Relaxed structures: Cd5S4Se

In Cd5S4Se, one S atom in 12 (site 1 of 4) was replaced by N, Cl or As. All runs used one cell of 30 atoms, in which the atoms and the lattice relaxed.

Cd5S4Se (Cm), relaxed in r2SCAN:
{"group": "Cm", "cell": {"a": 7.26, "b": 4.191, "c": 17.291, "beta": 98.07}, "sites": [["Cd", "2a", 0.0022, 0, 0.0065], ["Cd", "2a", 0.0977, 0.5, 0.7931], ["Cd", "2a", 0.1989, 0, 0.5968], ["Cd", "2a", 0.3, 0.5, 0.4001], ["Cd", "2a", 0.401, 0, 0.2033], ["S", "2a", 0.0482, 0.5, 0.6447], ["S", "2a", 0.1494, 0, 0.448], ["S", "2a", 0.2504, 0.5, 0.2513], ["S", "2a", 0.3516, 0, 0.0545], ["Se", "2a", 0.4506, 0.5, 0.8516]]}

Cd5S4Se (Cm), relaxed in PBEsol:
{"group": "Cm", "cell": {"a": 7.194, "b": 4.153, "c": 17.137, "beta": 98.08}, "sites": [["Cd", "2a", 0.099, 0.5, 0.7966], ["Cd", "2a", 0.2, 0, 0.5999], ["Cd", "2a", 0.3012, 0.5, 0.4032], ["Cd", "2a", 0.4024, 0, 0.2071], ["Cd", "2a", 0.4977, 0.5, 0.9933], ["S", "2a", 0.1484, 0.5, 0.9454], ["S", "2a", 0.2496, 0, 0.7487], ["S", "2a", 0.3506, 0.5, 0.552], ["S", "2a", 0.4518, 0, 0.3554], ["Se", "2a", 0.0494, 0, 0.1482]]}

N substituting for S (site 1 of 4) in Cd5S4Se (Cm), 1 in 12, spin-polarized, relaxed in r2SCAN:
30
Lattice="-0.0011 -7.1732 -0.0047 6.2105 -3.5856 -0.0093 -2.0893 1.2063 16.996" pbc="T T T"
Cd 4.134 -7.188 0.049
Cd 6.196 -3.577 0.046
Cd 2.08 -3.574 0.053
S 0.008 -4.775 0.91
S 4.138 -4.792 0.905
S 2.057 -1.187 0.922
Cd -0.002 -4.778 3.459
Cd 4.136 -4.782 3.454
Cd 2.064 -1.191 3.478
S 2.067 -5.971 4.309
S -0.007 -2.392 4.314
S 4.143 -2.392 4.301
Cd 2.066 -5.965 6.869
Cd -0.013 -2.394 6.873
Cd 4.145 -2.393 6.862
S 4.124 -7.18 7.694
S 2.069 -3.569 7.698
S 0.011 -0.006 7.706
Cd 3.871 -7.316 10.266
Cd 2.06 -3.282 10.271
Cd 0.241 -0.139 10.281
S -0.011 -4.775 10.9
S 4.129 -4.776 10.895
N 2.06 -1.19 10.927
Cd 2.047 -1.182 13.075
Cd -0.02 -4.769 13.399
Cd 4.119 -4.771 13.395
Se 2.05 -6.039 14.4
Se 0.043 -2.343 14.404
Se 4.059 -2.343 14.396

N substituting for S (site 1 of 4) in Cd5S4Se (Cm), 1 in 12, spin-polarized, relaxed in PBEsol:
30
Lattice="-0.0009 -7.1093 -0.0058 6.1555 -3.5539 -0.0116 -2.0757 1.1984 16.8359" pbc="T T T"
Cd 4.1 -7.123 0.046
Cd 6.144 -3.548 0.044
Cd 2.063 -3.545 0.052
S 4.104 -4.751 0.897
S 0.01 -4.734 0.902
S 2.041 -1.179 0.913
Cd -0.004 -4.735 3.427
Cd 4.098 -4.739 3.421
Cd 2.043 -1.18 3.442
S 2.047 -5.918 4.267
S -0.008 -2.369 4.272
S 4.103 -2.369 4.258
Cd 2.042 -5.911 6.804
Cd -0.016 -2.368 6.81
Cd 4.102 -2.368 6.796
S 4.084 -7.112 7.618
S 2.045 -3.536 7.624
S 0.003 -0.002 7.632
Cd 3.837 -7.248 10.171
Cd 2.039 -3.254 10.177
Cd 0.234 -0.135 10.188
S -0.013 -4.731 10.79
S 4.09 -4.732 10.784
N 2.039 -1.177 10.818
Cd 2.026 -1.17 12.947
Cd -0.023 -4.724 13.268
Cd 4.079 -4.727 13.262
Se 2.029 -5.987 14.262
Se 0.043 -2.319 14.268
Se 4.019 -2.32 14.259

Cl substituting for S (site 1 of 4) in Cd5S4Se (Cm), 1 in 12, spin-polarized, relaxed in r2SCAN:
30
Lattice="-0.0024 -7.3091 0.0006 6.3264 -3.6525 0.0013 -2.1062 1.216 17.2504" pbc="T T T"
Cd 4.215 -7.3 0.164
Cd 2.101 -3.657 0.164
Cd 0.008 -0.005 0.163
S -0.005 -4.876 0.941
S 4.218 -4.866 0.942
S 2.115 -1.221 0.945
Cd -0.002 -4.874 3.498
Cd 4.218 -4.871 3.499
Cd 2.111 -1.219 3.504
S 2.109 -6.09 4.306
S 0 -2.438 4.305
S 4.221 -2.437 4.309
Cd 2.109 -6.074 6.846
Cd -0.014 -2.446 6.846
Cd 4.235 -2.445 6.849
S 4.204 -7.317 7.691
S 2.11 -3.638 7.69
S 0.018 -0.01 7.689
Cd 4.371 -7.217 10.197
Cd 2.107 -3.834 10.197
Cd -0.157 0.09 10.195
S -0.001 -4.873 11.163
S 4.217 -4.871 11.163
Cl 2.11 -1.218 11.16
Cd -0.001 -4.873 13.717
Cd 4.218 -4.872 13.717
Cd 2.11 -1.218 13.935
Se 2.109 -6.061 14.724
Se -0.025 -2.453 14.724
Se 4.247 -2.452 14.725

Cl substituting for S (site 1 of 4) in Cd5S4Se (Cm), 1 in 12, spin-polarized, relaxed in PBEsol:
30
Lattice="-0.0021 -7.2429 0.0009 6.2693 -3.6196 0.0018 -2.0862 1.2044 17.0896" pbc="T T T"
Cd 4.177 -7.236 0.165
Cd 2.083 -3.623 0.165
Cd 0.007 -0.004 0.164
S -0.005 -4.831 0.934
S 4.18 -4.823 0.935
S 2.095 -1.21 0.938
Cd -0.002 -4.829 3.468
Cd 4.179 -4.827 3.468
Cd 2.091 -1.207 3.474
S 2.09 -6.034 4.268
S -0.001 -2.416 4.267
S 4.182 -2.415 4.27
Cd 2.09 -6.017 6.785
Cd -0.016 -2.425 6.785
Cd 4.198 -2.424 6.788
S 4.164 -7.252 7.618
S 2.091 -3.604 7.617
S 0.019 -0.011 7.616
Cd 4.332 -7.154 10.103
Cd 2.09 -3.798 10.102
Cd -0.152 0.088 10.1
S 0 -4.83 11.056
S 4.18 -4.828 11.057
Cl 2.092 -1.208 11.051
Cd 0.001 -4.83 13.586
Cd 4.181 -4.829 13.587
Cd 2.093 -1.208 13.791
Se 2.091 -6.006 14.589
Se -0.024 -2.432 14.589
Se 4.211 -2.431 14.59

As substituting for S (site 1 of 4) in Cd5S4Se (Cm), 1 in 12, spin-polarized, relaxed in r2SCAN:
30
Lattice="-0.0011 -7.269 -0.005 6.2934 -3.6335 -0.01 -2.1182 1.223 17.1942" pbc="T T T"
Cd 4.193 -7.252 0.125
Cd 2.083 -3.64 0.13
Cd 0.003 -0.002 0.129
S 4.193 -4.834 0.946
S 2.102 -1.214 0.94
S -0.012 -4.85 0.951
Cd -0.005 -4.845 3.502
Cd 4.192 -4.842 3.497
Cd 2.097 -1.211 3.487
S 2.095 -6.06 4.301
S 0.002 -2.42 4.306
S 4.191 -2.42 4.309
Cd 2.096 -6.076 6.855
Cd 0.016 -2.413 6.86
Cd 4.178 -2.412 6.863
S 4.214 -7.256 7.656
S 2.096 -3.657 7.661
S -0.016 0.009 7.671
Cd 4.188 -7.254 10.22
Cd 2.081 -3.636 10.225
Cd -0.024 0.014 10.235
S -0.014 -4.841 11.071
S 4.184 -4.836 11.066
As 2.091 -1.207 11.117
Cd -0.023 -4.833 13.611
Cd 4.173 -4.833 13.606
Cd 2.067 -1.194 13.688
Se 2.076 -6.019 14.669
Se -0.044 -2.424 14.674
Se 4.191 -2.42 14.662

As substituting for S (site 1 of 4) in Cd5S4Se (Cm), 1 in 12, spin-polarized, relaxed in PBEsol:
30
Lattice="-0.0007 -7.2061 -0.0062 6.2397 -3.6025 -0.0124 -2.1052 1.2154 17.0242" pbc="T T T"
Cd 4.158 -7.19 0.123
Cd 2.065 -3.61 0.129
Cd 0.004 -0.002 0.128
S -0.011 -4.809 0.94
S 4.158 -4.792 0.934
S 2.085 -1.204 0.929
Cd -0.007 -4.802 3.468
Cd 4.155 -4.799 3.462
Cd 2.077 -1.199 3.454
S 2.076 -6.007 4.257
S 0 -2.398 4.263
S 4.153 -2.398 4.265
Cd 2.075 -6.022 6.789
Cd 0.013 -2.389 6.795
Cd 4.139 -2.389 6.797
S 4.175 -7.192 7.577
S 2.075 -3.623 7.584
S -0.019 0.011 7.595
Cd 4.152 -7.188 10.12
Cd 2.061 -3.606 10.126
Cd -0.031 0.018 10.138
S -0.017 -4.797 10.957
S 4.145 -4.793 10.951
As 2.069 -1.195 10.997
Cd -0.025 -4.79 13.469
Cd 4.135 -4.79 13.462
Cd 2.046 -1.181 13.549
Se 2.056 -5.965 14.521
Se -0.046 -2.402 14.527
Se 4.152 -2.397 14.513
